Monoclinic SnZn5SSe5 from first principles

This crystal was built from SnGe5SSe5 (Pm; itself made from GeSe by substitution) by replacing Ge by Zn.

The geometry is from PBEsol (VASP, 500 eV cutoff) under symmetry constraints. Single-point runs followed with the hybrid HSE06 (VASP). Values from the machine-learned potential SevenNet-0 follow a separate relaxation.

Computing times, on virtual CPUs of a shared Intel Xeon server
Method | k-points | One run
PBEsol (VASP) | 5×8×3 | 4.6 min on 2 CPUs
r2SCAN (VASP) | 5×8×3 | 9 min on 4 CPUs
HSE06 (VASP) | 3×5×2 | 13 min on 16 CPUs
SevenNet-0 | n/a | under 1 s on 1 CPU
One run is the wall time to compute the 12-atom cell from scratch, at fixed geometry with those k-points, plus any analysis of its bands, orbitals and charges, which differs between methods.

An atom moved by 1.1 Å as the cell relaxed, so its bonds may not be those that it was built with. The cell's proportions changed by 67% as it relaxed. The formation energy's elemental references include the S8 molecule.

data_SnZn5SSe5
_symmetry_space_group_name_H-M 'Pm'
_symmetry_Int_Tables_number 6
_cell_length_a 6.926
_cell_length_b 3.983
_cell_length_c 10.127
_cell_angle_alpha 90
_cell_angle_beta 99.13
_cell_angle_gamma 90
loop_
_atom_site_label
_atom_site_fract_x
_atom_site_fract_y
_atom_site_fract_z
S1 0.8365 0.5 0.4796
Zn1 0.1446 0 0.0313
Zn2 0.4048 0 0.7137
Zn3 0.7043 0 0.391
Zn4 0.6575 0.5 0.041
Zn5 0.8959 0.5 0.7091
Se1 0.0826 0 0.7865
Se2 0.3781 0 0.4661
Se3 0.8283 0 0.144
Se4 0.59 0.5 0.7971
Se5 0.3339 0.5 0.1061
Sn1 0.1434 0.5 0.3345

Band gap (eV): PBEsol gives 0.51, HSE06 gives 1.32
Formation energy (eV/atom): PBEsol gives −0.561, SevenNet-0 gives −0.626
Volume per atom (Å³): PBEsol gives 22.99, SevenNet-0 gives 24.81
Bulk modulus (GPa): SevenNet-0 gives 41
Harmonic-mean electron mass (m_e): PBEsol gives 0.228
Harmonic-mean hole mass (m_e): PBEsol gives 0.57

In PBEsol the gap is indirect; the valence edge is mainly Se p and Sn s.

At 0 K, SevenNet-0 finds no imaginary vibration in a supercell of 24 atoms.